Relaxed structures: Cs2GeP2

In Cs2GeP2, every Ge atom was replaced by Si or Sn. Each began in the structure of Cs2GeP2, and the atoms and the lattice relaxed within its symmetry.

Cs2GeP2 (Ibam), relaxed in MS-PBEl (VASP):
{"group": "Ibam", "cell": {"a": 7.757, "b": 14.607, "c": 6.454}, "sites": [["Cs", "8j", 0.1753, 0.3549, 0.5], ["Ge", "4a", 0, 0, 0.25], ["P", "8j", 0.1511, 0.0882, 0.5]]}

Cs2SiP2 (Ibam), relaxed in MS-PBEl (VASP):
{"group": "Ibam", "cell": {"a": 7.854, "b": 14.554, "c": 6.25}, "sites": [["Cs", "8j", 0.1777, 0.3544, 0.5], ["P", "8j", 0.143, 0.0851, 0.5], ["Si", "4a", 0, 0, 0.25]]}

Cs2SiP2 (Ibam), relaxed in LDA (SIESTA):
{"group": "Ibam", "cell": {"a": 7.203, "b": 13.775, "c": 6.112}, "sites": [["Cs", "8j", 0.1615, 0.3525, 0.5], ["P", "8j", 0.1567, 0.091, 0.5], ["Si", "4a", 0, 0, 0.25]]}

Cs2SnP2 (Ibam), relaxed in PBEsol (our DFT code):
{"group": "Ibam", "cell": {"a": 7.538, "b": 14.275, "c": 6.725}, "sites": [["Cs", "8j", 0.1595, 0.3523, 0.5], ["P", "8j", 0.1745, 0.097, 0.5], ["Sn", "4a", 0, 0, 0.25]]}

Cs2SnP2 (Ibam), relaxed in LDA (GPAW):
{"group": "Ibam", "cell": {"a": 7.395, "b": 14.081, "c": 6.64}, "sites": [["Cs", "8j", 0.1572, 0.3517, 0.5], ["P", "8j", 0.1769, 0.0977, 0.5], ["Sn", "4a", 0, 0, 0.25]]}

Cs2SnP2 (Ibam), relaxed in r2SCAN+SOC (our DFT code):
{"group": "Ibam", "cell": {"a": 7.676, "b": 14.499, "c": 6.781}, "sites": [["Cs", "8j", 0.158, 0.3516, 0.5], ["P", "8j", 0.171, 0.0951, 0.5], ["Sn", "4a", 0, 0, 0.25]]}

Cs2SnP2 (Ibam), relaxed in MS-PBEl (VASP):
{"group": "Ibam", "cell": {"a": 7.886, "b": 14.699, "c": 6.854}, "sites": [["Cs", "8j", 0.1646, 0.3533, 0.5], ["P", "8j", 0.1667, 0.094, 0.5], ["Sn", "4a", 0, 0, 0.25]]}

Cs2SnP2 (Ibam), relaxed in HSE06 (our DFT code):
{"group": "Ibam", "cell": {"a": 7.706, "b": 14.444, "c": 6.787}, "sites": [["Cs", "8j", 0.1597, 0.3523, 0.5], ["P", "8j", 0.1698, 0.0948, 0.5], ["Sn", "4a", 0, 0, 0.25]]}

Cs2SiP2 (Ibam), held on the lattice of Cs2GeP2, relaxed in r2SCAN (our DFT code):
{"group": "Ibam", "cell": {"a": 7.537, "b": 14.369, "c": 6.402}, "sites": [["Cs", "8j", 0.1674, 0.3523, 0.5], ["P", "8j", 0.1482, 0.0856, 0.5], ["Si", "4a", 0, 0, 0.25]]}

Cs2SiP2 (Ibam), held on the lattice of Cs2GeP2, relaxed in PBEsol (our DFT code):
{"group": "Ibam", "cell": {"a": 7.393, "b": 14.149, "c": 6.351}, "sites": [["Cs", "8j", 0.1691, 0.3531, 0.5], ["P", "8j", 0.1511, 0.0875, 0.5], ["Si", "4a", 0, 0, 0.25]]}

Cs2SiP2 (Ibam), held on the lattice of Cs2GeP2, relaxed in MS-PBEl (VASP):
{"group": "Ibam", "cell": {"a": 7.756, "b": 14.606, "c": 6.454}, "sites": [["Cs", "8j", 0.1765, 0.3543, 0.5], ["P", "8j", 0.1431, 0.0841, 0.5], ["Si", "4a", 0, 0, 0.25]]}

Cs2SiP2 (Ibam), held on the lattice of Cs2GeP2, relaxed in HSE06 (our DFT code):
{"group": "Ibam", "cell": {"a": 7.582, "b": 14.343, "c": 6.402}, "sites": [["Cs", "8j", 0.172, 0.3535, 0.5], ["P", "8j", 0.1468, 0.0855, 0.5], ["Si", "4a", 0, 0, 0.25]]}

Cs2SiP2 (Ibam), held on the lattice of Cs2GeP2, relaxed in LDA (SIESTA):
{"group": "Ibam", "cell": {"a": 7.234, "b": 13.839, "c": 6.315}, "sites": [["Cs", "8j", 0.1631, 0.353, 0.5], ["P", "8j", 0.154, 0.0899, 0.5], ["Si", "4a", 0, 0, 0.25]]}
